Relaxed structures: BeGePAs

Films of BeGePAs with (11-20) faces were cut to different thicknesses. Each has the bulk's composition, and bare surfaces. Indices refer to the conventional cell of the ordered crystal (R3m). The in-plane lattice was held at the bulk's, and all atoms relaxed.

The (11-20) surface of BeGePAs (R3m), 3.8 Å film, relaxed in PBEsol (GPAW):
8
Lattice="6.4317 0.0001 0 -2.1892 6.1193 0 0 0 14.8762" pbc="T T F"
As 0.986 4.054 6.179
P 5.076 0.787 6.46
Ge -0.85 2.946 7.114
Be 1.118 5.981 7.273
Be 2.213 2.922 7.603
Ge -1.945 6.006 7.762
P 3.982 3.847 8.416
As 2.08 0.994 8.697

The (11-20) surface of BeGePAs (R3m), 5.6 Å film, relaxed in PBEsol (GPAW):
12
Lattice="6.4317 0.0001 0 -2.1892 6.1193 0 0 0 16.7525" pbc="T T F"
As 1.146 3.919 6.235
P 5.287 0.701 6.346
Ge -0.881 2.928 6.89
Be 1.199 6.027 6.937
Ge 6.316 0.087 8.376
As 2.14 0.956 8.376
Be 1.754 3.172 8.376
P 3.897 3.823 8.376
Be 1.199 6.027 9.815
Ge -0.881 2.928 9.862
P 5.287 0.701 10.406
As 1.146 3.919 10.518

The (11-20) surface of BeGePAs (R3m), 7.5 Å film, relaxed in PBEsol (GPAW):
16
Lattice="6.4317 0.0001 0 -2.1892 6.1193 0 0 0 18.6287" pbc="T T F"
As 1.176 3.907 6.149
P 5.262 0.705 6.402
Ge -0.811 2.948 6.873
Be 1.176 5.973 6.975
Ge 6.385 0.052 8.334
Be 1.908 3.119 8.254
P 3.998 3.8 8.349
As 2.186 0.915 8.451
As 1.092 3.974 10.178
P 5.093 0.74 10.28
Ge 5.291 3.111 10.294
Be 3.002 0.059 10.375
Be 2.271 2.914 11.654
Ge -1.906 6.008 11.756
P 4.167 3.764 12.226
As 2.271 0.848 12.479

The (11-20) surface of BeGePAs (R3m), 9.4 Å film, relaxed in PBEsol (GPAW):
20
Lattice="6.4317 0.0001 0 -2.1892 6.1193 0 0 0 20.5049" pbc="T T F"
As 1.197 3.878 6.183
P 5.307 0.694 6.387
Ge -0.803 2.927 6.879
Be 1.224 5.967 6.937
Ge -0.008 0.066 8.344
Be 1.893 3.096 8.307
P 3.983 3.811 8.347
As 2.226 0.903 8.382
Be 3.085 0.046 10.252
P 5.142 0.72 10.252
Ge 5.273 3.105 10.252
As 1.105 3.931 10.252
As 2.226 0.903 12.123
Ge -0.008 0.066 12.161
Be 1.893 3.096 12.198
P 3.983 3.811 12.158
Ge -0.803 2.927 13.626
Be 1.224 5.967 13.568
P 5.307 0.694 14.118
As 1.197 3.878 14.322
